Relaxed structures: GaSb

A uniaxial stress strained GaSb along [001]. Positive strain is tensile. The atoms and the rest of the lattice relaxed, so that the only stress is the imposed one.

GaSb (F-43m), -0.8% uniaxial strain along [001], relaxed in LDA (VASP):
{"group": "I-4m2", "cell": {"a": 4.294, "c": 6.008}, "sites": [["Ga", "2a", 0, 0, 0], ["Sb", "2c", 0, 0.5, 0.25]]}

GaSb (F-43m), -1.6% uniaxial strain along [001], relaxed in LDA (VASP):
{"group": "I-4m2", "cell": {"a": 4.305, "c": 5.959}, "sites": [["Ga", "2a", 0, 0, 0], ["Sb", "2c", 0, 0.5, 0.25]]}

GaSb (F-43m), -2.4% uniaxial strain along [001], relaxed in LDA (VASP):
{"group": "I-4m2", "cell": {"a": 4.316, "c": 5.911}, "sites": [["Ga", "2a", 0, 0, 0], ["Sb", "2d", 0, 0.5, 0.75]]}

GaSb (F-43m), -2.4% uniaxial strain along [001], other dimensions held, relaxed in LDA (VASP):
{"group": "I-4m2", "cell": {"a": 4.282, "c": 5.911}, "sites": [["Ga", "2a", 0, 0, 0], ["Sb", "2d", 0, 0.5, 0.75]]}
